Relaxed structures: Mg3Pd4Ga2

Biaxial strain was applied to Mg3Pd4Ga2 in the (0001) plane. Positive strain is tensile. Indices refer to the conventional cell of the ordered crystal (P-3m1). The atoms and the rest of the lattice relaxed, so that the only stress is the imposed one.

Mg3Pd4Ga2 (P-3m1), relaxed in SOGGA (VASP):
{"group": "P-3m1", "cell": {"a": 4.346, "c": 8.303}, "sites": [["Ga", "2d", "1/3", "2/3", 0.7888], ["Mg", "1a", 0, 0, 0], ["Mg", "2d", "1/3", "2/3", 0.4283], ["Pd", "2c", 0, 0, 0.3236], ["Pd", "2d", "1/3", "2/3", 0.1088]]}

Mg3Pd4Ga2 (P-3m1), relaxed in r2SCAN+SOC (our DFT code):
{"group": "P-3m1", "cell": {"a": 4.376, "c": 8.366}, "sites": [["Ga", "2d", "1/3", "2/3", 0.788], ["Mg", "1a", 0, 0, 0], ["Mg", "2d", "1/3", "2/3", 0.4258], ["Pd", "2c", 0, 0, 0.3241], ["Pd", "2d", "1/3", "2/3", 0.1076]]}

Mg3Pd4Ga2 (P-3m1), relaxed in HSE06 (our DFT code):
{"group": "P-3m1", "cell": {"a": 4.381, "c": 8.433}, "sites": [["Ga", "2d", "1/3", "2/3", 0.7897], ["Mg", "1a", 0, 0, 0], ["Mg", "2d", "1/3", "2/3", 0.4241], ["Pd", "2c", 0, 0, 0.3236], ["Pd", "2d", "1/3", "2/3", 0.1081]]}

Mg3Pd4Ga2 (P-3m1), relaxed in HSE12 (our DFT code):
{"group": "P-3m1", "cell": {"a": 4.375, "c": 8.432}, "sites": [["Ga", "2d", "1/3", "2/3", 0.7899], ["Mg", "1a", 0, 0, 0], ["Mg", "2d", "1/3", "2/3", 0.4237], ["Pd", "2c", 0, 0, 0.3232], ["Pd", "2d", "1/3", "2/3", 0.1082]]}

Mg3Pd4Ga2 (P-3m1), -2.4% biaxial strain in the (0001) plane, relaxed in r2SCAN (our DFT code):
{"group": "P-3m1", "cell": {"a": 4.271, "c": 8.528}, "sites": [["Ga", "2d", "1/3", "2/3", 0.7888], ["Mg", "1a", 0, 0, 0], ["Mg", "2d", "1/3", "2/3", 0.4258], ["Pd", "2c", 0, 0, 0.3242], ["Pd", "2d", "1/3", "2/3", 0.1103]]}

Mg3Pd4Ga2 (P-3m1), -2.4% biaxial strain in the (0001) plane, relaxed in PBEsol (our DFT code):
{"group": "P-3m1", "cell": {"a": 4.253, "c": 8.497}, "sites": [["Ga", "2d", "1/3", "2/3", 0.7897], ["Mg", "1a", 0, 0, 0], ["Mg", "2d", "1/3", "2/3", 0.4271], ["Pd", "2c", 0, 0, 0.3242], ["Pd", "2d", "1/3", "2/3", 0.1109]]}

Mg3Pd4Ga2 (P-3m1), -2.4% biaxial strain in the (0001) plane, relaxed in SOGGA (VASP):
{"group": "P-3m1", "cell": {"a": 4.242, "c": 8.457}, "sites": [["Ga", "2d", "1/3", "2/3", 0.7895], ["Mg", "1a", 0, 0, 0], ["Mg", "2d", "1/3", "2/3", 0.4282], ["Pd", "2c", 0, 0, 0.3235], ["Pd", "2d", "1/3", "2/3", 0.1111]]}

Mg3Pd4Ga2 (P-3m1), -2.4% biaxial strain in the (0001) plane, relaxed in r2SCAN+SOC (our DFT code):
{"group": "P-3m1", "cell": {"a": 4.271, "c": 8.526}, "sites": [["Ga", "2d", "1/3", "2/3", 0.7888], ["Mg", "1a", 0, 0, 0], ["Mg", "2d", "1/3", "2/3", 0.4259], ["Pd", "2c", 0, 0, 0.3242], ["Pd", "2d", "1/3", "2/3", 0.1102]]}

Mg3Pd4Ga2 (P-3m1), -2.4% biaxial strain in the (0001) plane, relaxed in HSE06 (our DFT code):
{"group": "P-3m1", "cell": {"a": 4.276, "c": 8.585}, "sites": [["Ga", "2d", "1/3", "2/3", 0.7903], ["Mg", "1a", 0, 0, 0], ["Mg", "2d", "1/3", "2/3", 0.4243], ["Pd", "2c", 0, 0, 0.3238], ["Pd", "2d", "1/3", "2/3", 0.1105]]}

Mg3Pd4Ga2 (P-3m1), -2.4% biaxial strain in the (0001) plane, relaxed in HSE12 (our DFT code):
{"group": "P-3m1", "cell": {"a": 4.27, "c": 8.581}, "sites": [["Ga", "2d", "1/3", "2/3", 0.7905], ["Mg", "1a", 0, 0, 0], ["Mg", "2d", "1/3", "2/3", 0.424], ["Pd", "2c", 0, 0, 0.3236], ["Pd", "2d", "1/3", "2/3", 0.1104]]}

Mg3Pd4Ga2 (P-3m1), -1.2% biaxial strain in the (0001) plane, relaxed in r2SCAN (our DFT code):
{"group": "P-3m1", "cell": {"a": 4.324, "c": 8.446}, "sites": [["Ga", "2d", "1/3", "2/3", 0.7885], ["Mg", "1a", 0, 0, 0], ["Mg", "2d", "1/3", "2/3", 0.4258], ["Pd", "2c", 0, 0, 0.324], ["Pd", "2d", "1/3", "2/3", 0.109]]}

Mg3Pd4Ga2 (P-3m1), -1.2% biaxial strain in the (0001) plane, relaxed in PBEsol (our DFT code):
{"group": "P-3m1", "cell": {"a": 4.305, "c": 8.413}, "sites": [["Ga", "2d", "1/3", "2/3", 0.7894], ["Mg", "1a", 0, 0, 0], ["Mg", "2d", "1/3", "2/3", 0.4271], ["Pd", "2c", 0, 0, 0.3241], ["Pd", "2d", "1/3", "2/3", 0.1098]]}

Mg3Pd4Ga2 (P-3m1), -1.2% biaxial strain in the (0001) plane, relaxed in SOGGA (VASP):
{"group": "P-3m1", "cell": {"a": 4.294, "c": 8.377}, "sites": [["Ga", "2d", "1/3", "2/3", 0.7892], ["Mg", "1a", 0, 0, 0], ["Mg", "2d", "1/3", "2/3", 0.4283], ["Pd", "2c", 0, 0, 0.3235], ["Pd", "2d", "1/3", "2/3", 0.11]]}

Mg3Pd4Ga2 (P-3m1), -1.2% biaxial strain in the (0001) plane, relaxed in r2SCAN+SOC (our DFT code):
{"group": "P-3m1", "cell": {"a": 4.323, "c": 8.444}, "sites": [["Ga", "2d", "1/3", "2/3", 0.7885], ["Mg", "1a", 0, 0, 0], ["Mg", "2d", "1/3", "2/3", 0.4259], ["Pd", "2c", 0, 0, 0.324], ["Pd", "2d", "1/3", "2/3", 0.109]]}

Mg3Pd4Ga2 (P-3m1), -1.2% biaxial strain in the (0001) plane, relaxed in HSE06 (our DFT code):
{"group": "P-3m1", "cell": {"a": 4.329, "c": 8.506}, "sites": [["Ga", "2d", "1/3", "2/3", 0.7901], ["Mg", "1a", 0, 0, 0], ["Mg", "2d", "1/3", "2/3", 0.4242], ["Pd", "2c", 0, 0, 0.3236], ["Pd", "2d", "1/3", "2/3", 0.1095]]}

Mg3Pd4Ga2 (P-3m1), -1.2% biaxial strain in the (0001) plane, relaxed in HSE12 (our DFT code):
{"group": "P-3m1", "cell": {"a": 4.323, "c": 8.504}, "sites": [["Ga", "2d", "1/3", "2/3", 0.7902], ["Mg", "1a", 0, 0, 0], ["Mg", "2d", "1/3", "2/3", 0.4238], ["Pd", "2c", 0, 0, 0.3233], ["Pd", "2d", "1/3", "2/3", 0.1094]]}

Mg3Pd4Ga2 (P-3m1), +1.2% biaxial strain in the (0001) plane, relaxed in r2SCAN (our DFT code):
{"group": "P-3m1", "cell": {"a": 4.429, "c": 8.294}, "sites": [["Ga", "2d", "1/3", "2/3", 0.7875], ["Mg", "1a", 0, 0, 0], ["Mg", "2d", "1/3", "2/3", 0.4257], ["Pd", "2c", 0, 0, 0.3242], ["Pd", "2d", "1/3", "2/3", 0.1062]]}

Mg3Pd4Ga2 (P-3m1), +1.2% biaxial strain in the (0001) plane, relaxed in PBEsol (our DFT code):
{"group": "P-3m1", "cell": {"a": 4.41, "c": 8.264}, "sites": [["Ga", "2d", "1/3", "2/3", 0.7886], ["Mg", "1a", 0, 0, 0], ["Mg", "2d", "1/3", "2/3", 0.427], ["Pd", "2c", 0, 0, 0.3244], ["Pd", "2d", "1/3", "2/3", 0.1072]]}

Mg3Pd4Ga2 (P-3m1), +1.2% biaxial strain in the (0001) plane, relaxed in SOGGA (VASP):
{"group": "P-3m1", "cell": {"a": 4.399, "c": 8.234}, "sites": [["Ga", "2d", "1/3", "2/3", 0.7885], ["Mg", "1a", 0, 0, 0], ["Mg", "2d", "1/3", "2/3", 0.4282], ["Pd", "2c", 0, 0, 0.3239], ["Pd", "2d", "1/3", "2/3", 0.1076]]}

Mg3Pd4Ga2 (P-3m1), +1.2% biaxial strain in the (0001) plane, relaxed in r2SCAN+SOC (our DFT code):
{"group": "P-3m1", "cell": {"a": 4.428, "c": 8.293}, "sites": [["Ga", "2d", "1/3", "2/3", 0.7875], ["Mg", "1a", 0, 0, 0], ["Mg", "2d", "1/3", "2/3", 0.4258], ["Pd", "2c", 0, 0, 0.3242], ["Pd", "2d", "1/3", "2/3", 0.1062]]}

Mg3Pd4Ga2 (P-3m1), +1.2% biaxial strain in the (0001) plane, relaxed in HSE06 (our DFT code):
{"group": "P-3m1", "cell": {"a": 4.434, "c": 8.356}, "sites": [["Ga", "2d", "1/3", "2/3", 0.7891], ["Mg", "1a", 0, 0, 0], ["Mg", "2d", "1/3", "2/3", 0.424], ["Pd", "2c", 0, 0, 0.3238], ["Pd", "2d", "1/3", "2/3", 0.1066]]}

Mg3Pd4Ga2 (P-3m1), +1.2% biaxial strain in the (0001) plane, relaxed in HSE12 (our DFT code):
{"group": "P-3m1", "cell": {"a": 4.428, "c": 8.357}, "sites": [["Ga", "2d", "1/3", "2/3", 0.7893], ["Mg", "1a", 0, 0, 0], ["Mg", "2d", "1/3", "2/3", 0.4236], ["Pd", "2c", 0, 0, 0.3234], ["Pd", "2d", "1/3", "2/3", 0.1066]]}

Mg3Pd4Ga2 (P-3m1), +2.4% biaxial strain in the (0001) plane, relaxed in r2SCAN (our DFT code):
{"group": "P-3m1", "cell": {"a": 4.481, "c": 8.227}, "sites": [["Ga", "2d", "1/3", "2/3", 0.787], ["Mg", "1a", 0, 0, 0], ["Mg", "2d", "1/3", "2/3", 0.4256], ["Pd", "2c", 0, 0, 0.3243], ["Pd", "2d", "1/3", "2/3", 0.1048]]}

Mg3Pd4Ga2 (P-3m1), +2.4% biaxial strain in the (0001) plane, relaxed in PBEsol (our DFT code):
{"group": "P-3m1", "cell": {"a": 4.462, "c": 8.2}, "sites": [["Ga", "2d", "1/3", "2/3", 0.7882], ["Mg", "1a", 0, 0, 0], ["Mg", "2d", "1/3", "2/3", 0.4269], ["Pd", "2c", 0, 0, 0.3246], ["Pd", "2d", "1/3", "2/3", 0.1059]]}

Mg3Pd4Ga2 (P-3m1), +2.4% biaxial strain in the (0001) plane, relaxed in SOGGA (VASP):
{"group": "P-3m1", "cell": {"a": 4.451, "c": 8.173}, "sites": [["Ga", "2d", "1/3", "2/3", 0.7883], ["Mg", "1a", 0, 0, 0], ["Mg", "2d", "1/3", "2/3", 0.4282], ["Pd", "2c", 0, 0, 0.3241], ["Pd", "2d", "1/3", "2/3", 0.1064]]}

Mg3Pd4Ga2 (P-3m1), +2.4% biaxial strain in the (0001) plane, relaxed in r2SCAN+SOC (our DFT code):
{"group": "P-3m1", "cell": {"a": 4.481, "c": 8.226}, "sites": [["Ga", "2d", "1/3", "2/3", 0.787], ["Mg", "1a", 0, 0, 0], ["Mg", "2d", "1/3", "2/3", 0.4256], ["Pd", "2c", 0, 0, 0.3243], ["Pd", "2d", "1/3", "2/3", 0.1048]]}

Mg3Pd4Ga2 (P-3m1), +2.4% biaxial strain in the (0001) plane, relaxed in HSE06 (our DFT code):
{"group": "P-3m1", "cell": {"a": 4.486, "c": 8.283}, "sites": [["Ga", "2d", "1/3", "2/3", 0.7885], ["Mg", "1a", 0, 0, 0], ["Mg", "2d", "1/3", "2/3", 0.4239], ["Pd", "2c", 0, 0, 0.3239], ["Pd", "2d", "1/3", "2/3", 0.105]]}

Mg3Pd4Ga2 (P-3m1), +2.4% biaxial strain in the (0001) plane, relaxed in HSE12 (our DFT code):
{"group": "P-3m1", "cell": {"a": 4.48, "c": 8.281}, "sites": [["Ga", "2d", "1/3", "2/3", 0.7887], ["Mg", "1a", 0, 0, 0], ["Mg", "2d", "1/3", "2/3", 0.4235], ["Pd", "2c", 0, 0, 0.3235], ["Pd", "2d", "1/3", "2/3", 0.105]]}

Mg3Pd4Ga2 (P-3m1), +2.4% biaxial strain in the (0001) plane, other dimensions held, relaxed in r2SCAN (our DFT code):
{"group": "P-3m1", "cell": {"a": 4.481, "c": 8.369}, "sites": [["Ga", "2d", "1/3", "2/3", 0.7887], ["Mg", "1a", 0, 0, 0], ["Mg", "2d", "1/3", "2/3", 0.4236], ["Pd", "2c", 0, 0, 0.3237], ["Pd", "2d", "1/3", "2/3", 0.1052]]}

Mg3Pd4Ga2 (P-3m1), +2.4% biaxial strain in the (0001) plane, other dimensions held, relaxed in PBEsol (our DFT code):
{"group": "P-3m1", "cell": {"a": 4.462, "c": 8.336}, "sites": [["Ga", "2d", "1/3", "2/3", 0.7898], ["Mg", "1a", 0, 0, 0], ["Mg", "2d", "1/3", "2/3", 0.4249], ["Pd", "2c", 0, 0, 0.3239], ["Pd", "2d", "1/3", "2/3", 0.1063]]}

Mg3Pd4Ga2 (P-3m1), +2.4% biaxial strain in the (0001) plane, other dimensions held, relaxed in SOGGA (VASP):
{"group": "P-3m1", "cell": {"a": 4.451, "c": 8.303}, "sites": [["Ga", "2d", "1/3", "2/3", 0.7897], ["Mg", "1a", 0, 0, 0], ["Mg", "2d", "1/3", "2/3", 0.4264], ["Pd", "2c", 0, 0, 0.3233], ["Pd", "2d", "1/3", "2/3", 0.1068]]}

Mg3Pd4Ga2 (P-3m1), +2.4% biaxial strain in the (0001) plane, other dimensions held, relaxed in r2SCAN+SOC (our DFT code):
{"group": "P-3m1", "cell": {"a": 4.481, "c": 8.366}, "sites": [["Ga", "2d", "1/3", "2/3", 0.7887], ["Mg", "1a", 0, 0, 0], ["Mg", "2d", "1/3", "2/3", 0.4237], ["Pd", "2c", 0, 0, 0.3237], ["Pd", "2d", "1/3", "2/3", 0.1052]]}

Mg3Pd4Ga2 (P-3m1), +2.4% biaxial strain in the (0001) plane, other dimensions held, relaxed in HSE06 (our DFT code):
{"group": "P-3m1", "cell": {"a": 4.486, "c": 8.433}, "sites": [["Ga", "2d", "1/3", "2/3", 0.7904], ["Mg", "1a", 0, 0, 0], ["Mg", "2d", "1/3", "2/3", 0.4217], ["Pd", "2c", 0, 0, 0.3231], ["Pd", "2d", "1/3", "2/3", 0.1056]]}

Mg3Pd4Ga2 (P-3m1), +2.4% biaxial strain in the (0001) plane, other dimensions held, relaxed in HSE12 (our DFT code):
{"group": "P-3m1", "cell": {"a": 4.48, "c": 8.433}, "sites": [["Ga", "2d", "1/3", "2/3", 0.7906], ["Mg", "1a", 0, 0, 0], ["Mg", "2d", "1/3", "2/3", 0.4213], ["Pd", "2c", 0, 0, 0.3226], ["Pd", "2d", "1/3", "2/3", 0.1056]]}
